Tetragonal Ca5Ni2Zn from first principles

The starting structure is that of Ca5Cu2Cd (I4/mcm), with Cu replaced by Ni, and Cd replaced by Zn.

VASP relaxed the atoms and the lattice in PBE, with PBE PAW potentials (Ca_pv, Ni_pv, Zn), a 520 eV cutoff, Gaussian smearing of 0.1 eV and 5×5×5 k-points along the computed cell's own vectors. The spins are collinear and spin–orbit coupling is left out, so no moment has an orbital part. An atom's moment is the part within a sphere round it, so the atoms' moments needn't add up to the cell's.

Computing times, on virtual CPUs of a shared server
Method | k-points | Work | Runs | Total CPU time
PBE (VASP) | 5×5×5 | 1 cell of 16 atoms, relaxed | 4 | 4.5 h
A total includes any relaxation, mostly from another method's geometry, and further runs for band edges, spin states, other properties or references, whose cells and meshes can differ.

The PBE formation energy is against the pure elements, each relaxed by the same method, and has no fitted corrections. In a test on known compounds, such values lay typically 0.05 eV per atom from measured enthalpies, and over 0.18 in one case of ten. It doesn't show whether the crystal is stable against other compounds.

Property | Method and value
Net spin moment of the 16-atom cell | PBE gives 0.00 μB
Formation energy | PBE gives −0.160 eV/atom
Volume | PBE gives 26.48 Å³ per atom

In PBE the state given has no atom with a moment of 0.1 μB or more, and no gap or one of under 0.1 eV. Its spins started with sizes of 1.5 μB on Ni. The crystal was first relaxed from a start with parallel spins, and two other patterns of signs were then tried at that geometry. Both ended with much the same moments as the first. An order that wasn't tried may lie lower. The relaxation kept the symmetry of the atoms and their starting spins. Any distortions of under 0.02 Å were then averaged out.

The crystal is tetragonal (I4/mcm). Its 16-atom cell in POSCAR format:
Ca5Ni2Zn
1.0
-3.8063 3.8063 7.3119
3.8063 -3.8063 7.3119
3.8063 3.8063 -7.3119
Ca Ni Zn
10 4 2
Direct
0.0354 0.5354 0.8426
0.6928 0.1928 0.1574
0.5354 0.6928 0.5
0.1928 0.0354 0.5
0.9646 0.4646 0.1574
0.3072 0.8072 0.8426
0.4646 0.3072 0.5
0.8072 0.9646 0.5
0 0 0
0.5 0.5 0
0.1105 0.3895 0.5
0.8895 0.6105 0.5
0.6105 0.1105 0.721
0.3895 0.8895 0.279
0.75 0.75 0
0.25 0.25 0

Spin moments in μB, in the same order of atoms:
PBE: 0.00 0.00 0.00 0.00 0.00 0.00 0.00 0.00 0.00 0.00 0.00 0.00 0.00 0.00 0.00 0.00